Relaxed structures: Cu2MnSnSe4

In Cu2MnSnSe4, every Se atom was replaced by S or Te. Each began in the structure of Cu2MnSnSe4, and the atoms and the lattice relaxed within its symmetry.

Cu2MnSnSe4 (I-42m), spin-polarized, relaxed in PBEsol (GPAW):
{"group": "I-42m", "cell": {"a": 5.703, "c": 11.293}, "sites": [["Cu", "4d", 0, 0.5, 0.25], ["Mn", "2a", 0, 0, 0], ["Se", "8i", 0.2396, 0.2396, 0.8636], ["Sn", "2b", 0, 0, 0.5]]}

Cu2MnSnSe4 (I-42m), spin-polarized, relaxed in PBE (SIESTA):
{"group": "I-42m", "cell": {"a": 5.841, "c": 11.516}, "sites": [["Cu", "4d", 0, 0.5, 0.25], ["Mn", "2a", 0, 0, 0], ["Se", "8i", 0.2384, 0.2384, 0.8629], ["Sn", "2b", 0, 0, 0.5]]}

Cu2MnSnS4 (I-42m), spin-polarized, relaxed in PBEsol (GPAW):
{"group": "I-42m", "cell": {"a": 5.427, "c": 10.699}, "sites": [["Cu", "4d", 0, 0.5, 0.25], ["Mn", "2a", 0, 0, 0], ["S", "8i", 0.2414, 0.2414, 0.8649], ["Sn", "2b", 0, 0, 0.5]]}

Cu2MnSnS4 (I-42m), spin-polarized, relaxed in PBE (SIESTA):
{"group": "I-42m", "cell": {"a": 5.532, "c": 10.902}, "sites": [["Cu", "4d", 0, 0.5, 0.25], ["Mn", "2a", 0, 0, 0], ["S", "8i", 0.241, 0.241, 0.8646], ["Sn", "2b", 0, 0, 0.5]]}

Cu2MnSnTe4 (I-42m), spin-polarized, relaxed in PBEsol (GPAW):
{"group": "I-42m", "cell": {"a": 6.079, "c": 12.155}, "sites": [["Cu", "4d", 0, 0.5, 0.25], ["Mn", "2a", 0, 0, 0], ["Sn", "2b", 0, 0, 0.5], ["Te", "8i", 0.236, 0.236, 0.8619]]}

Cu2MnSnTe4 (I-42m), spin-polarized, relaxed in r2SCAN (VASP):
{"group": "I-42m", "cell": {"a": 6.178, "c": 12.313}, "sites": [["Cu", "4d", 0, 0.5, 0.25], ["Mn", "2a", 0, 0, 0], ["Sn", "2b", 0, 0, 0.5], ["Te", "8i", 0.2448, 0.2448, 0.8616]]}

Cu2MnSnTe4 (I-42m), spin-polarized, relaxed in PBE (SIESTA):
{"group": "I-42m", "cell": {"a": 6.226, "c": 12.408}, "sites": [["Cu", "4d", 0, 0.5, 0.25], ["Mn", "2a", 0, 0, 0], ["Sn", "2b", 0, 0, 0.5], ["Te", "8i", 0.2362, 0.2362, 0.8615]]}

Cu2MnSnS4 (I-42m), held on the lattice of Cu2MnSnSe4, spin-polarized, relaxed in PBEsol (GPAW):
{"group": "I-42m", "cell": {"a": 5.703, "c": 11.293}, "sites": [["Cu", "4d", 0, 0.5, 0.25], ["Mn", "2a", 0, 0, 0], ["S", "8i", 0.2467, 0.2467, 0.8666], ["Sn", "2b", 0, 0, 0.5]]}

Cu2MnSnS4 (I-42m), held on the lattice of Cu2MnSnSe4, spin-polarized, relaxed in PBE (SIESTA):
{"group": "I-42m", "cell": {"a": 5.841, "c": 11.517}, "sites": [["Cu", "4d", 0, 0.5, 0.25], ["Mn", "2a", 0, 0, 0], ["S", "8i", 0.2441, 0.2441, 0.8663], ["Sn", "2b", 0, 0, 0.5]]}
